Relaxed structures: Sb2Te5

Sheets with different numbers of layers were taken from layered Sb2Te5, stacked as in the bulk. Each sheet stands free in vacuum, and its atoms and in-plane lattice relaxed.

Sb2Te5 (C2/m), relaxed in rVV10:
{"group": "C2/m", "cell": {"a": 15.159, "b": 4.26, "c": 9.079, "beta": 118.03}, "sites": [["Sb", "4i", 0.1159, 0.5, 0.3475], ["Te", "2a", 0, 0, 0], ["Te", "4i", 0.1059, 0.5, 0.8855], ["Te", "4i", 0.142, 0, 0.5854]]}

A sheet of Sb2Te5 (C2/m), 1 layer, relaxed in rVV10:
7
Lattice="9.8625 0.268 0 -1.0001 4.0677 0 0 0 17.5662" pbc="T T F"
Te 8.928 2.195 6.568
Te 4.641 3.298 6.753
Sb 6.531 1.606 8.127
Te 0 0 8.783
Sb 2.332 2.73 9.439
Te 4.221 1.038 10.813
Te -0.065 2.141 10.999

A sheet of Sb2Te5 (C2/m), 1 layer, relaxed in r2SCAN+D3(BJ):
7
Lattice="10.3162 0.4218 0 -0.9805 3.988 0 0 0 17.5662" pbc="T T F"
Te 9.191 2.26 6.663
Te 5.054 3.357 6.853
Sb 6.884 1.692 8.219
Te 0 0 8.783
Sb 2.452 2.717 9.347
Te 4.282 1.053 10.713
Te 0.144 2.15 10.903

A sheet of Sb2Te5 (C2/m), 2 layers, relaxed in rVV10:
14
Lattice="9.1007 0.0634 0 -1.0081 4.1003 0 0 0 24.5776" pbc="T T F"
Te 8.464 2.081 6.581
Te 3.981 3.153 6.579
Sb 5.906 1.452 7.923
Te 8.037 4.15 8.839
Sb 2.106 2.692 9.568
Te 4.101 1.008 10.855
Te -0.381 2.081 11.119
Te 5.128 3.435 13.459
Te 1.654 0.407 13.723
Sb 2.641 2.823 15.01
Te 5.811 1.429 15.738
Sb 7.942 4.127 16.655
Te 0.766 2.362 17.998
Te 5.384 3.498 17.997

A sheet of Sb2Te5 (C2/m), 2 layers, relaxed in r2SCAN+D3(BJ):
14
Lattice="10.1277 0.3656 0 -0.985 4.0065 0 0 0 24.5776" pbc="T T F"
Te 9.194 2.26 6.774
Te 5.044 3.364 6.933
Sb 6.853 1.685 8.319
Te 0.094 0.023 8.899
Sb 2.489 2.736 9.427
Te 4.377 1.076 10.739
Te 0.181 2.169 11.045
Te 5.285 3.424 13.532
Te 2.073 0.51 13.839
Sb 2.976 2.856 15.151
Te 6.356 1.563 15.678
Sb 8.741 4.273 16.259
Te 0.422 2.228 17.645
Te 6.399 3.698 17.803

A sheet of Sb2Te5 (C2/m), 3 layers, relaxed in rVV10:
21
Lattice="9.0144 0.0354 0 -1.0112 4.113 0 0 0 31.5891" pbc="T T F"
Te 8.419 2.07 6.567
Te 3.928 3.147 6.563
Sb 5.859 1.44 7.898
Te 7.969 4.14 8.826
Sb 2.108 2.699 9.585
Te 4.1 1.008 10.874
Te -0.399 2.083 11.105
Te 5.116 3.439 13.509
Te 1.592 0.391 13.698
Sb 2.572 2.813 15.001
Te 5.696 1.4 15.795
Sb 7.81 4.101 16.588
Te 0.786 2.374 17.891
Te 5.266 3.475 18.08
Te 2.778 0.683 20.484
Te 7.293 1.793 20.715
Sb 0.27 0.066 22.004
Te 2.413 2.774 22.763
Sb 5.534 1.361 23.691
Te 2.974 0.731 25.023
Te 6.453 3.767 25.026
